Relaxed structures: Ag9InGaBi

One point defect at a time was put into Ag9InGaBi: Ag vacancy (next to 8 Ag, 1 Bi, 1 Ga and 2 In); Ag interstitial. The perfect cell has 36 atoms. Its lattice was held, and the atoms relaxed.

Ag9InGaBi (P3), relaxed in PBE:
{"group": "P3", "cell": {"a": 6.025, "c": 7.371}, "sites": [["Ag", "3d", 0.1626, 0.3274, 0.6732], ["Ag", "3d", 0.3372, 0.1688, 0.3407], ["Ag", "3d", 0.5044, 0.4943, 0.9863], ["Bi", "1b", "1/3", "2/3", 0.3285], ["Ga", "1c", "2/3", "1/3", 0.6617], ["In", "1a", 0, 0, 0.0093]]}

A neutral Ag vacancy (next to 8 Ag, 1 Bi, 1 Ga and 2 In) in Ag9InGaBi (P3), 36-atom cell, relaxed in PBE:
35
Lattice="-6.0248 0 7.3711 3.0124 -5.2176 7.3711 3.0124 5.2176 7.3711" pbc="T T T"
Ag -1.508 -0.901 4.824
Ag 1.525 -0.893 4.88
Ag -0.006 1.749 4.882
In -0.103 -0.003 7.323
Ag 1.505 -2.576 7.478
Ag -1.565 -2.535 7.469
Ag 2.967 -0.023 7.479
Ag 1.492 2.622 7.455
Ag -1.423 2.68 7.507
Ag -4.505 0.815 9.733
Ag -1.537 0.8 9.735
Ag 3.041 3.517 9.748
Ag 1.554 -4.328 9.811
Ag -0.043 -1.761 9.837
Ga -3.015 -1.698 9.805
Ag 1.424 0.851 9.783
Ga 0.026 3.48 9.843
Ga 2.993 -1.721 9.861
Ag -2.999 -3.457 12.202
Ag -1.507 -0.904 12.244
Ag 1.5 -0.908 12.22
Ag 4.498 -0.895 12.234
Ag -1.493 4.314 12.19
Bi -3.012 1.721 12.293
Bi 3.019 1.718 12.294
Ag 0.001 1.767 12.262
Bi -0.003 -3.554 12.492
In -2.929 -5.198 14.661
In 0.012 0.021 14.687
Ag 3.072 -0.034 14.841
Ag -1.417 2.711 14.82
Ag -1.607 -2.534 14.874
Ag -0.013 -1.718 17.137
Ag -1.465 0.867 17.129
Ag 1.521 0.849 17.161

A neutral Ag interstitial in Ag9InGaBi (P3), 36-atom cell, relaxed in PBE:
37
Lattice="-6.0248 0 7.3711 3.0124 -5.2176 7.3711 3.0124 5.2176 7.3711" pbc="T T T"
Ag -1.579 -0.821 4.818
Ag 0.006 1.699 4.819
Ag 1.443 -0.884 4.916
Ag 1.167 3.122 7.087
In -0.111 -0.073 7.273
In 2.906 -5.094 7.355
Ag 1.468 -2.54 7.496
Ag 2.89 -0.143 7.466
Ag -3.146 0.003 7.456
Ag -1.504 2.471 7.586
Ga -0.769 -2.573 9.134
Ag 1.387 1.49 9.307
Ag -1.527 0.55 9.73
Ag 1.517 -4.156 9.841
Ag -3.236 -1.874 9.825
Ag -4.517 0.805 9.812
Ga 3.336 -1.865 9.872
Ga -0.101 3.674 9.899
Ag 2.886 3.746 9.869
Ag 0.888 -1.012 10.265
Ag 0.038 1.435 11.902
Ag 4.777 -0.749 12.042
Ag -1.568 -0.952 12.187
Bi -0.04 -3.439 12.314
Bi 2.941 1.746 12.31
Ag -3.099 -3.339 12.406
Bi -3.013 1.63 12.359
Ag -1.372 4.108 12.476
Ag 1.909 -0.984 12.81
Ag 0.766 2.626 14.357
In -0.187 -0.052 14.727
Ag -1.558 -2.603 14.831
Ag -1.994 2.619 14.964
Ag 2.709 0.292 15.173
Ag -1.79 0.834 17.139
Ag 0.066 -1.997 17.184
Ag 1.022 0.559 17.544
